Relaxed structures: Bi3SbS3Te3

A uniaxial stress strained Bi3SbS3Te3 along [010]. Positive strain is tensile. Indices refer to the conventional cell of the ordered crystal (Pm). The atoms and the rest of the lattice relaxed, so that the only stress is the imposed one.

Bi3SbS3Te3 (Pm), relaxed in r2SCAN+D3(BJ):
{"group": "Pm", "cell": {"a": 7.205, "b": 4.157, "c": 10.321, "beta": 103.59}, "sites": [["Bi", "1a", 0.6092, 0, 0.8358], ["Bi", "1b", 0.1082, 0.5, 0.8231], ["Bi", "1b", 0.9005, 0.5, 0.1788], ["S", "1a", 0.003, 0, 0.0034], ["S", "1b", 0.28, 0.5, 0.3124], ["S", "1b", 0.5029, 0.5, 0.0125], ["Sb", "1a", 0.3877, 0, 0.1809], ["Te", "1a", 0.2197, 0, 0.6448], ["Te", "1a", 0.7789, 0, 0.3565], ["Te", "1b", 0.71, 0.5, 0.6519]]}

Bi3SbS3Te3 (Pm), relaxed in rVV10:
{"group": "Pm", "cell": {"a": 7.347, "b": 4.24, "c": 10.243, "beta": 103.85}, "sites": [["Bi", "1a", 0.608, 0, 0.8326], ["Bi", "1b", 0.1076, 0.5, 0.818], ["Bi", "1b", 0.9031, 0.5, 0.1825], ["S", "1a", 0.0041, 0, 0.0023], ["S", "1b", 0.2804, 0.5, 0.322], ["S", "1b", 0.5013, 0.5, 0.0136], ["Sb", "1a", 0.3875, 0, 0.1857], ["Te", "1a", 0.2192, 0, 0.6351], ["Te", "1a", 0.7826, 0, 0.3641], ["Te", "1b", 0.7062, 0.5, 0.6441]]}

Bi3SbS3Te3 (Pm), -0.8% uniaxial strain along [010], relaxed in r2SCAN+D3(BJ):
{"group": "Pm", "cell": {"a": 7.219, "b": 4.123, "c": 10.365, "beta": 103.84}, "sites": [["Bi", "1a", 0.6091, 0, 0.8358], ["Bi", "1b", 0.1078, 0.5, 0.823], ["Bi", "1b", 0.9001, 0.5, 0.1786], ["S", "1a", 0.0029, 0, 0.0034], ["S", "1b", 0.2804, 0.5, 0.3125], ["S", "1b", 0.5033, 0.5, 0.0125], ["Sb", "1a", 0.3879, 0, 0.181], ["Te", "1a", 0.2195, 0, 0.6448], ["Te", "1a", 0.7792, 0, 0.3565], ["Te", "1b", 0.7099, 0.5, 0.6518]]}

Bi3SbS3Te3 (Pm), -0.8% uniaxial strain along [010], relaxed in rVV10:
{"group": "Pm", "cell": {"a": 7.362, "b": 4.206, "c": 10.291, "beta": 104.1}, "sites": [["Bi", "1a", 0.6078, 0, 0.8327], ["Bi", "1b", 0.1071, 0.5, 0.8181], ["Bi", "1b", 0.9028, 0.5, 0.1822], ["S", "1a", 0.0041, 0, 0.0023], ["S", "1b", 0.2808, 0.5, 0.3218], ["S", "1b", 0.5017, 0.5, 0.0135], ["Sb", "1a", 0.3878, 0, 0.1857], ["Te", "1a", 0.219, 0, 0.6354], ["Te", "1a", 0.783, 0, 0.364], ["Te", "1b", 0.706, 0.5, 0.6442]]}

Bi3SbS3Te3 (Pm), -1.6% uniaxial strain along [010], relaxed in r2SCAN+D3(BJ):
{"group": "Pm", "cell": {"a": 7.232, "b": 4.09, "c": 10.411, "beta": 104.1}, "sites": [["Bi", "1a", 0.6089, 0, 0.8358], ["Bi", "1b", 0.1074, 0.5, 0.823], ["Bi", "1b", 0.8995, 0.5, 0.1784], ["S", "1a", 0.0029, 0, 0.0034], ["S", "1b", 0.2808, 0.5, 0.3125], ["S", "1b", 0.5039, 0.5, 0.0125], ["Sb", "1a", 0.3881, 0, 0.1812], ["Te", "1a", 0.2192, 0, 0.6449], ["Te", "1a", 0.7795, 0, 0.3565], ["Te", "1b", 0.7097, 0.5, 0.6518]]}

Bi3SbS3Te3 (Pm), -1.6% uniaxial strain along [010], relaxed in rVV10:
{"group": "Pm", "cell": {"a": 7.373, "b": 4.172, "c": 10.339, "beta": 104.34}, "sites": [["Bi", "1a", 0.6075, 0, 0.8327], ["Bi", "1b", 0.1065, 0.5, 0.818], ["Bi", "1b", 0.9026, 0.5, 0.182], ["S", "1a", 0.0039, 0, 0.0024], ["S", "1b", 0.2813, 0.5, 0.3218], ["S", "1b", 0.5022, 0.5, 0.0135], ["Sb", "1a", 0.3882, 0, 0.1858], ["Te", "1a", 0.2186, 0, 0.6356], ["Te", "1a", 0.7833, 0, 0.3641], ["Te", "1b", 0.7058, 0.5, 0.6441]]}

Bi3SbS3Te3 (Pm), -2.4% uniaxial strain along [010], relaxed in r2SCAN+D3(BJ):
{"group": "Pm", "cell": {"a": 7.245, "b": 4.056, "c": 10.455, "beta": 104.36}, "sites": [["Bi", "1a", 0.6089, 0, 0.8358], ["Bi", "1b", 0.1071, 0.5, 0.8229], ["Bi", "1b", 0.8989, 0.5, 0.1782], ["S", "1a", 0.0029, 0, 0.0034], ["S", "1b", 0.2812, 0.5, 0.3127], ["S", "1b", 0.5044, 0.5, 0.0125], ["Sb", "1a", 0.3882, 0, 0.1813], ["Te", "1a", 0.2191, 0, 0.6449], ["Te", "1a", 0.7797, 0, 0.3566], ["Te", "1b", 0.7096, 0.5, 0.6517]]}

Bi3SbS3Te3 (Pm), -2.4% uniaxial strain along [010], relaxed in rVV10:
{"group": "Pm", "cell": {"a": 7.387, "b": 4.139, "c": 10.386, "beta": 104.58}, "sites": [["Bi", "1a", 0.6073, 0, 0.8328], ["Bi", "1b", 0.106, 0.5, 0.818], ["Bi", "1b", 0.9023, 0.5, 0.1818], ["S", "1a", 0.0039, 0, 0.0024], ["S", "1b", 0.2818, 0.5, 0.3217], ["S", "1b", 0.5027, 0.5, 0.0135], ["Sb", "1a", 0.3885, 0, 0.1859], ["Te", "1a", 0.2184, 0, 0.6358], ["Te", "1a", 0.7837, 0, 0.3641], ["Te", "1b", 0.7056, 0.5, 0.6441]]}

Bi3SbS3Te3 (Pm), -2.4% uniaxial strain along [010], other dimensions held, relaxed in r2SCAN+D3(BJ):
{"group": "Pm", "cell": {"a": 7.206, "b": 4.056, "c": 10.321, "beta": 103.59}, "sites": [["Bi", "1a", 0.6103, 0, 0.8352], ["Bi", "1b", 0.1097, 0.5, 0.8207], ["Bi", "1b", 0.8978, 0.5, 0.1793], ["S", "1a", 0.0037, 0, 0.003], ["S", "1b", 0.2769, 0.5, 0.3163], ["S", "1b", 0.5025, 0.5, 0.0132], ["Sb", "1a", 0.3861, 0, 0.183], ["Te", "1a", 0.2238, 0, 0.6406], ["Te", "1a", 0.7763, 0, 0.3594], ["Te", "1b", 0.7129, 0.5, 0.6495]]}

Bi3SbS3Te3 (Pm), -2.4% uniaxial strain along [010], other dimensions held, relaxed in rVV10:
{"group": "Pm", "cell": {"a": 7.346, "b": 4.139, "c": 10.245, "beta": 103.84}, "sites": [["Bi", "1a", 0.6083, 0, 0.8325], ["Bi", "1b", 0.1083, 0.5, 0.8157], ["Bi", "1b", 0.9011, 0.5, 0.1825], ["S", "1a", 0.0047, 0, 0.0017], ["S", "1b", 0.2778, 0.5, 0.3254], ["S", "1b", 0.5013, 0.5, 0.0147], ["Sb", "1a", 0.3867, 0, 0.1876], ["Te", "1a", 0.2225, 0, 0.6311], ["Te", "1a", 0.7809, 0, 0.3665], ["Te", "1b", 0.7084, 0.5, 0.6422]]}
